Relaxed structures: Sn2Si3GeN8

In Sn2Si3GeN8, every N atom was replaced by P, As or Sb. Each began in the structure of Sn2Si3GeN8, and the atoms and the lattice relaxed within its symmetry.

Sn2Si3GeP8 (Pm), unstable to distortion according to a learned potential, relaxed in r2SCAN:
{"group": "Pm", "cell": {"a": 9.799, "b": 3.714, "c": 9.849, "beta": 117.79}, "sites": [["Ge", "1b", 0.3925, 0.5, 0.2304], ["P", "1a", 0.2435, 0, 0.2311], ["P", "1a", 0.3127, 0, 0.6634], ["P", "1a", 0.7976, 0, 0.0422], ["P", "1a", 0.9868, 0, 0.7769], ["P", "1b", 0.0123, 0.5, 0.3847], ["P", "1b", 0.3658, 0.5, 0.9771], ["P", "1b", 0.5999, 0.5, 0.6028], ["P", "1b", 0.6596, 0.5, 0.3139], ["Si", "1a", 0.1633, 0, 0.4138], ["Si", "1a", 0.2364, 0, 0.8406], ["Si", "1b", 0.7757, 0.5, 0.1669], ["Sn", "1a", 0.5968, 0, 0.7647], ["Sn", "1b", 0.8571, 0.5, 0.5916]]}

Sn2Si3GeP8 (Pm), unstable to distortion according to a learned potential, relaxed in PBEsol:
{"group": "Pm", "cell": {"a": 9.764, "b": 3.668, "c": 9.772, "beta": 118.34}, "sites": [["Ge", "1b", 0.2386, 0.5, 0.3926], ["P", "1a", 0.0413, 0, 0.8057], ["P", "1a", 0.2203, 0, 0.232], ["P", "1a", 0.6633, 0, 0.3121], ["P", "1a", 0.7889, 0, 0.9893], ["P", "1b", 0.3133, 0.5, 0.6596], ["P", "1b", 0.387, 0.5, 0.0086], ["P", "1b", 0.5914, 0.5, 0.5948], ["P", "1b", 0.9836, 0.5, 0.3759], ["Si", "1a", 0.4089, 0, 0.1594], ["Si", "1a", 0.846, 0, 0.2392], ["Si", "1b", 0.1617, 0.5, 0.7716], ["Sn", "1a", 0.7612, 0, 0.5973], ["Sn", "1b", 0.5946, 0.5, 0.8622]]}

Sn2Si3GeSb8 (Pm), unstable to distortion according to a learned potential, relaxed in r2SCAN:
{"group": "Pm", "cell": {"a": 10.47, "b": 4.035, "c": 10.596, "beta": 98.88}, "sites": [["Ge", "1b", 0.1588, 0.5, 0.3578], ["Sb", "1a", 0.0833, 0, 0.8264], ["Sb", "1a", 0.1563, 0, 0.1912], ["Sb", "1a", 0.5543, 0, 0.3341], ["Sb", "1a", 0.8202, 0, 0.0296], ["Sb", "1b", 0.3431, 0.5, 0.5658], ["Sb", "1b", 0.3988, 0.5, 0.9705], ["Sb", "1b", 0.6742, 0.5, 0.6493], ["Sb", "1b", 0.9031, 0.5, 0.3904], ["Si", "1a", 0.3899, 0, 0.1295], ["Si", "1a", 0.778, 0, 0.2611], ["Si", "1b", 0.2162, 0.5, 0.7591], ["Sn", "1a", 0.8644, 0, 0.6217], ["Sn", "1b", 0.6593, 0.5, 0.9136]]}

Sn2Si3GeSb8 (Pm), unstable to distortion according to a learned potential, relaxed in PBEsol:
{"group": "Pm", "cell": {"a": 10.356, "b": 3.986, "c": 10.359, "beta": 98.74}, "sites": [["Ge", "1b", 0.1593, 0.5, 0.3546], ["Sb", "1a", 0.0849, 0, 0.8325], ["Sb", "1a", 0.1503, 0, 0.1824], ["Sb", "1a", 0.5515, 0, 0.3511], ["Sb", "1a", 0.8245, 0, 0.0286], ["Sb", "1b", 0.3511, 0.5, 0.5625], ["Sb", "1b", 0.4007, 0.5, 0.9738], ["Sb", "1b", 0.6649, 0.5, 0.637], ["Sb", "1b", 0.9042, 0.5, 0.392], ["Si", "1a", 0.3908, 0, 0.1361], ["Si", "1a", 0.773, 0, 0.263], ["Si", "1b", 0.2192, 0.5, 0.7588], ["Sn", "1a", 0.8672, 0, 0.6188], ["Sn", "1b", 0.6585, 0.5, 0.9088]]}
